Relaxed structures: CuRh5Al9

Hydrostatic pressure was applied to CuRh5Al9. The atoms and the lattice relaxed at each pressure.

CuRh5Al9 (R3), at 3 GPa, relaxed in r2SCAN (VASP):
{"group": "R3", "cell": {"a": 7.143, "c": 15.205}, "sites": [["Al", "3a", 0, 0, 0.2161], ["Al", "3a", 0, 0, 0.547], ["Al", "3a", 0, 0, 0.8827], ["Al", "9b", 0.0058, 0.6715, 0.9976], ["Al", "9b", 0.0066, 0.3334, 0.1191], ["Cu", "3a", 0, 0, 0.7175], ["Rh", "3a", 0, 0, 0.0537], ["Rh", "3a", 0, 0, 0.3849], ["Rh", "9b", 0.0026, 0.3258, 0.616]]}

CuRh5Al9 (R3), at 3 GPa, relaxed in PBEsol (VASP):
{"group": "R3", "cell": {"a": 7.132, "c": 15.175}, "sites": [["Al", "3a", 0, 0, 0.2159], ["Al", "3a", 0, 0, 0.5471], ["Al", "3a", 0, 0, 0.8824], ["Al", "9b", 0.0052, 0.6708, 0.9977], ["Al", "9b", 0.0062, 0.3334, 0.1192], ["Cu", "3a", 0, 0, 0.717], ["Rh", "3a", 0, 0, 0.0531], ["Rh", "3a", 0, 0, 0.3845], ["Rh", "9b", 0.0025, 0.3265, 0.6164]]}

CuRh5Al9 (R3), at 6 GPa, relaxed in r2SCAN (VASP):
{"group": "R3", "cell": {"a": 7.098, "c": 15.128}, "sites": [["Al", "3a", 0, 0, 0.2157], ["Al", "3a", 0, 0, 0.5493], ["Al", "3a", 0, 0, 0.8804], ["Al", "9b", 0.0052, 0.6709, 0.3312], ["Al", "9b", 0.0055, 0.3334, 0.4524], ["Cu", "3a", 0, 0, 0.0508], ["Rh", "3a", 0, 0, 0.3871], ["Rh", "3a", 0, 0, 0.7185], ["Rh", "9b", 0.0026, 0.3263, 0.9492]]}

CuRh5Al9 (R3), at 6 GPa, relaxed in PBEsol (VASP):
{"group": "R3", "cell": {"a": 7.086, "c": 15.099}, "sites": [["Al", "3a", 0, 0, 0.2153], ["Al", "3a", 0, 0, 0.5491], ["Al", "3a", 0, 0, 0.8804], ["Al", "9b", 0.0047, 0.6704, 0.3313], ["Al", "9b", 0.0052, 0.3334, 0.4525], ["Cu", "3a", 0, 0, 0.0504], ["Rh", "3a", 0, 0, 0.3865], ["Rh", "3a", 0, 0, 0.7181], ["Rh", "9b", 0.0025, 0.3269, 0.9496]]}

CuRh5Al9 (R3), at 9 GPa, relaxed in r2SCAN (VASP):
{"group": "R3", "cell": {"a": 7.057, "c": 15.056}, "sites": [["Al", "3a", 0, 0, 0.2153], ["Al", "3a", 0, 0, 0.5492], ["Al", "3a", 0, 0, 0.8804], ["Al", "9b", 0.0046, 0.3333, 0.4524], ["Al", "9b", 0.0047, 0.6704, 0.3314], ["Cu", "3a", 0, 0, 0.0509], ["Rh", "3a", 0, 0, 0.3871], ["Rh", "3a", 0, 0, 0.7187], ["Rh", "9b", 0.0025, 0.3267, 0.949]]}

CuRh5Al9 (R3), at 9 GPa, relaxed in PBEsol (VASP):
{"group": "R3", "cell": {"a": 7.045, "c": 15.026}, "sites": [["Al", "3a", 0, 0, 0.215], ["Al", "3a", 0, 0, 0.549], ["Al", "3a", 0, 0, 0.8804], ["Al", "9b", 0.0042, 0.6699, 0.3315], ["Al", "9b", 0.0043, 0.3334, 0.4526], ["Cu", "3a", 0, 0, 0.0504], ["Rh", "3a", 0, 0, 0.3866], ["Rh", "3a", 0, 0, 0.7183], ["Rh", "9b", 0.0025, 0.3273, 0.9494]]}
